Relaxed structures: Ta3S2

In Ta3S2, every Ta atom was replaced by V or Sb. Each began in the structure of Ta3S2, and the atoms and the lattice relaxed within its symmetry.

Ta3S2 (I4/mmm), relaxed in optB88-vdW (VASP):
{"group": "I4/mmm", "cell": {"a": 3.337, "c": 16.018}, "sites": [["S", "4e", 0, 0, 0.1671], ["Ta", "2a", 0, 0, 0], ["Ta", "4e", 0, 0, 0.3995]]}

Ta3S2 (I4/mmm), relaxed in vdW-DF2 (VASP):
{"group": "I4/mmm", "cell": {"a": 3.405, "c": 16.992}, "sites": [["S", "4e", 0, 0, 0.1615], ["Ta", "2a", 0, 0, 0], ["Ta", "4e", 0, 0, 0.4043]]}

Ta3S2 (I4/mmm), relaxed in vdW-DF-cx (SIESTA):
{"group": "I4/mmm", "cell": {"a": 3.316, "c": 14.895}, "sites": [["S", "4e", 0, 0, 0.1786], ["Ta", "2a", 0, 0, 0], ["Ta", "4e", 0, 0, 0.3888]]}

Ta3S2 (I4/mmm), relaxed in rev-vdW-DF2 (CP2K):
{"group": "I4/mmm", "cell": {"a": 3.319, "c": 15.657}, "sites": [["S", "4e", 0, 0, 0.1702], ["Ta", "2a", 0, 0, 0], ["Ta", "4e", 0, 0, 0.3966]]}

V3S2 (I4/mmm), relaxed in r2SCAN+rVV10 (our DFT code):
{"group": "I4/mmm", "cell": {"a": 3.082, "c": 15.382}, "sites": [["S", "4e", 0, 0, 0.159], ["V", "2a", 0, 0, 0], ["V", "4e", 0, 0, 0.405]]}

V3S2 (I4/mmm), relaxed in optB88-vdW (VASP):
{"group": "I4/mmm", "cell": {"a": 3.1, "c": 15.536}, "sites": [["S", "4e", 0, 0, 0.1584], ["V", "2a", 0, 0, 0], ["V", "4e", 0, 0, 0.4065]]}

V3S2 (I4/mmm), relaxed in vdW-DF2 (VASP):
{"group": "I4/mmm", "cell": {"a": 3.169, "c": 16.301}, "sites": [["S", "4e", 0, 0, 0.154], ["V", "2a", 0, 0, 0], ["V", "4e", 0, 0, 0.4094]]}

V3S2 (I4/mmm), relaxed in rev-vdW-DF2 (CP2K):
{"group": "I4/mmm", "cell": {"a": 3.094, "c": 15.349}, "sites": [["S", "4e", 0, 0, 0.1604], ["V", "2a", 0, 0, 0], ["V", "4e", 0, 0, 0.4052]]}

Sb3S2 (I4/mmm), unstable to distortion according to a learned potential, relaxed in r2SCAN+rVV10 (our DFT code):
{"group": "I4/mmm", "cell": {"a": 3.498, "c": 20.052}, "sites": [["S", "4e", 0, 0, 0.1829], ["Sb", "2a", 0, 0, 0], ["Sb", "4e", 0, 0, 0.3753]]}

Sb3S2 (I4/mmm), unstable to distortion according to a learned potential, relaxed in rVV10 (our DFT code):
{"group": "I4/mmm", "cell": {"a": 3.615, "c": 19.894}, "sites": [["S", "4e", 0, 0, 0.1843], ["Sb", "2a", 0, 0, 0], ["Sb", "4e", 0, 0, 0.3714]]}

Sb3S2 (I4/mmm), unstable to distortion according to a learned potential, relaxed in optB88-vdW (VASP):
{"group": "I4/mmm", "cell": {"a": 3.58, "c": 19.726}, "sites": [["S", "4e", 0, 0, 0.1842], ["Sb", "2a", 0, 0, 0], ["Sb", "4e", 0, 0, 0.3727]]}

Sb3S2 (I4/mmm), unstable to distortion according to a learned potential, relaxed in vdW-DF2 (VASP):
{"group": "I4/mmm", "cell": {"a": 3.702, "c": 21.145}, "sites": [["S", "4e", 0, 0, 0.182], ["Sb", "2a", 0, 0, 0], ["Sb", "4e", 0, 0, 0.3698]]}

V3S2 (I4/mmm), held on the lattice of Ta3S2, relaxed in r2SCAN+rVV10 (our DFT code):
{"group": "I4/mmm", "cell": {"a": 3.31, "c": 15.786}, "sites": [["S", "4e", 0, 0, 0.1506], ["V", "2a", 0, 0, 0], ["V", "4e", 0, 0, 0.4072]]}

V3S2 (I4/mmm), held on the lattice of Ta3S2, relaxed in rVV10 (our DFT code):
{"group": "I4/mmm", "cell": {"a": 3.352, "c": 16.137}, "sites": [["S", "4e", 0, 0, 0.1496], ["V", "2a", 0, 0, 0], ["V", "4e", 0, 0, 0.4097]]}

V3S2 (I4/mmm), held on the lattice of Ta3S2, relaxed in optB88-vdW (VASP):
{"group": "I4/mmm", "cell": {"a": 3.337, "c": 16.016}, "sites": [["S", "4e", 0, 0, 0.1493], ["V", "2a", 0, 0, 0], ["V", "4e", 0, 0, 0.4095]]}

V3S2 (I4/mmm), held on the lattice of Ta3S2, relaxed in vdW-DF2 (VASP):
{"group": "I4/mmm", "cell": {"a": 3.405, "c": 16.988}, "sites": [["S", "4e", 0, 0, 0.1434], ["V", "2a", 0, 0, 0], ["V", "4e", 0, 0, 0.4131]]}

V3S2 (I4/mmm), held on the lattice of Ta3S2, relaxed in rev-vdW-DF2 (CP2K):
{"group": "I4/mmm", "cell": {"a": 3.319, "c": 15.652}, "sites": [["S", "4e", 0, 0, 0.1531], ["V", "2a", 0, 0, 0], ["V", "4e", 0, 0, 0.4073]]}
